Relaxed structures: Na3SbCo2O6

Films of Na3SbCo2O6 with (010) faces were cut to different thicknesses. Each has the bulk's composition, and bare surfaces. The in-plane lattice was held at the bulk's, and all atoms relaxed.

Na3SbCo2O6 (C2/m), spin-polarized, relaxed in PBEsol:
{"group": "C2/m", "cell": {"a": 5.395, "b": 9.064, "c": 5.628, "beta": 108.24}, "sites": [["Co", "4h", 0, 0.1583, 0.5], ["Na", "2a", 0, 0, 0], ["Na", "4g", 0, 0.3235, 0], ["O", "4i", 0.2452, 0.5, 0.2901], ["O", "8j", 0.2262, 0.3396, 0.7044], ["Sb", "2d", 0, 0.5, 0.5]]}

The (010) surface of Na3SbCo2O6 (C2/m), 4.5 Å film, spin-polarized, relaxed in r2SCAN (doubtful: the run may have ended in a false, metastable or unconverged electronic or spin state):
12
Lattice="5.6176 -0.0053 0 -1.6913 5.1736 0 0 0 16.2003" pbc="T T F"
Na 0 0 6.371
O 3.404 1.303 6.703
O 0.522 3.865 6.703
Co 1.963 2.584 6.977
Sb 2.809 -0.003 8.1
O 1.091 1.119 8.1
Na -0.846 2.587 8.1
O 2.835 4.05 8.1
Co 1.963 2.584 9.223
O 3.404 1.303 9.497
O 0.522 3.865 9.497
Na 0 0 9.829

The (010) surface of Na3SbCo2O6 (C2/m), 4.5 Å film, spin-polarized, relaxed in PBEsol:
12
Lattice="5.6279 0.0001 0 -1.6895 5.1241 0 0 0 16.2003" pbc="T T F"
Na 0 0 6.333
O 3.375 1.33 6.684
O 0.564 3.795 6.684
Co 1.969 2.562 6.938
Sb 2.814 0 8.1
O 1.086 1.104 8.1
Na -0.845 2.562 8.1
O 2.852 4.02 8.1
Co 1.969 2.562 9.263
O 3.375 1.33 9.516
O 0.564 3.795 9.516
Na 0 0 9.868

The (010) surface of Na3SbCo2O6 (C2/m), 9.1 Å film, spin-polarized, relaxed in r2SCAN:
24
Lattice="5.6176 -0.0053 0 -1.6913 5.1736 0 0 0 20.7324" pbc="T T F"
Na 0 0 6.344
O 3.454 1.31 6.668
O 0.473 3.858 6.668
Co 1.963 2.584 6.843
Sb 2.809 -0.003 8.004
O 1.158 1.178 8.036
Na -0.846 2.587 7.997
O 2.768 3.99 8.036
O 3.533 1.164 9.522
O 0.393 4.004 9.522
Co 1.963 2.584 9.628
Na 0 0 9.679
Co 2.809 -0.003 11.104
Na -0.846 2.587 11.053
O 1.239 1.417 11.211
O 2.688 3.751 11.211
Na 0 0 12.736
O 3.614 1.403 12.696
Sb 1.963 2.584 12.729
O 0.313 3.765 12.696
Co 2.809 -0.003 13.889
O 1.318 1.272 14.065
O 2.608 3.897 14.065
Na -0.846 2.587 14.388

The (010) surface of Na3SbCo2O6 (C2/m), 9.1 Å film, spin-polarized, relaxed in PBEsol:
24
Lattice="5.6279 0.0001 0 -1.6895 5.1241 0 0 0 20.7324" pbc="T T F"
Na 0 0 6.37
O 3.411 1.328 6.717
O 0.528 3.797 6.717
Co 1.969 2.562 7.093
Na -0.845 2.562 8.037
Sb 2.814 0 8.077
O 1.123 1.136 8.122
O 2.816 3.989 8.122
Co 1.969 2.562 9.533
O 3.539 1.169 9.574
O 0.4 3.956 9.574
Na 0 0 9.757
Na -0.845 2.562 10.976
Co 2.814 0 11.199
O 1.244 1.394 11.158
O 2.694 3.731 11.158
O 3.66 1.426 12.61
O 0.278 3.698 12.61
Na 0 0 12.696
Sb 1.969 2.562 12.655
Co 2.814 0 13.64
O 1.372 1.234 14.016
O 2.566 3.89 14.016
Na -0.845 2.562 14.363

The (010) surface of Na3SbCo2O6 (C2/m), 13.6 Å film, spin-polarized, relaxed in r2SCAN:
36
Lattice="5.6176 -0.0053 0 -1.6913 5.1736 0 0 0 25.2644" pbc="T T F"
Na 0 0 6.304
O 3.454 1.311 6.637
O 0.472 3.857 6.637
Co 1.963 2.584 6.809
Sb 2.809 -0.003 7.972
O 1.155 1.173 7.995
Na -0.846 2.587 7.965
O 2.771 3.995 7.995
O 3.514 1.173 9.494
O 0.412 3.995 9.494
Na 0 0 9.635
Co 1.963 2.584 9.58
Na -0.846 2.587 11.018
Co 2.809 -0.003 11.107
O 1.172 1.442 11.177
O 2.755 3.726 11.177
Na 0 0 12.632
O 3.52 1.292 12.632
Sb 1.963 2.584 12.632
O 0.406 3.876 12.632
O 1.172 1.442 14.088
O 2.755 3.726 14.088
Co 2.809 -0.003 14.157
Na -0.846 2.587 14.247
Na 0 0 15.629
Co 1.963 2.584 15.684
O 3.514 1.173 15.77
O 0.412 3.995 15.77
Sb 2.809 -0.003 17.292
O 1.155 1.173 17.269
Na -0.846 2.587 17.3
O 2.771 3.995 17.269
Co 1.963 2.584 18.455
O 3.454 1.311 18.628
O 0.472 3.857 18.628
Na 0 0 18.961

The (010) surface of Na3SbCo2O6 (C2/m), 13.6 Å film, spin-polarized, relaxed in PBEsol:
36
Lattice="5.6279 0.0001 0 -1.6895 5.1241 0 0 0 25.2644" pbc="T T F"
Na 0 0 6.37
O 3.412 1.326 6.717
O 0.526 3.798 6.717
Co 1.969 2.562 7.081
Na -0.845 2.562 8.044
Sb 2.814 0 8.081
O 1.124 1.141 8.123
O 2.815 3.983 8.123
Co 1.969 2.562 9.529
O 3.536 1.173 9.576
O 0.403 3.952 9.576
Na 0 0 9.741
Na -0.845 2.562 11.015
Co 2.814 0 11.217
O 1.205 1.399 11.178
O 2.733 3.725 11.178
Na 0 0 12.632
O 3.574 1.323 12.632
Sb 1.969 2.562 12.632
O 0.364 3.801 12.632
Co 2.814 0 14.047
O 1.205 1.399 14.086
O 2.733 3.725 14.086
Na -0.845 2.562 14.25
Na 0 0 15.523
O 3.536 1.173 15.688
Co 1.969 2.562 15.736
O 0.403 3.952 15.688
O 1.124 1.141 17.141
O 2.815 3.983 17.141
Sb 2.814 0 17.183
Na -0.845 2.562 17.22
Co 1.969 2.562 18.184
O 3.412 1.326 18.547
O 0.526 3.798 18.547
Na 0 0 18.894
